Relaxed structures: Rb2Te

Hydrostatic pressure was applied to Rb2Te. The atoms and the lattice relaxed at each pressure.

Rb2Te (P63/mmc), at 1.5 GPa, relaxed in LDA (GPAW):
{"group": "P6_3/mmc", "cell": {"a": 5.8, "c": 7.307}, "sites": [["Rb", "2a", 0, 0, 0], ["Rb", "2c", "1/3", "2/3", 0.25], ["Te", "2d", "1/3", "2/3", 0.75]]}

Rb2Te (P63/mmc), at 3 GPa, relaxed in LDA (GPAW):
{"group": "P6_3/mmc", "cell": {"a": 5.716, "c": 7.132}, "sites": [["Rb", "2a", 0, 0, 0], ["Rb", "2c", "1/3", "2/3", 0.25], ["Te", "2d", "1/3", "2/3", 0.75]]}

Rb2Te (P63/mmc), at 4.5 GPa, relaxed in LDA (GPAW):
{"group": "P6_3/mmc", "cell": {"a": 5.646, "c": 6.996}, "sites": [["Rb", "2a", 0, 0, 0], ["Rb", "2c", "1/3", "2/3", 0.25], ["Te", "2d", "1/3", "2/3", 0.75]]}

Rb2Te (P63/mmc), at 6 GPa, relaxed in LDA (GPAW):
{"group": "P6_3/mmc", "cell": {"a": 5.585, "c": 6.889}, "sites": [["Rb", "2a", 0, 0, 0], ["Rb", "2c", "1/3", "2/3", 0.25], ["Te", "2d", "1/3", "2/3", 0.75]]}
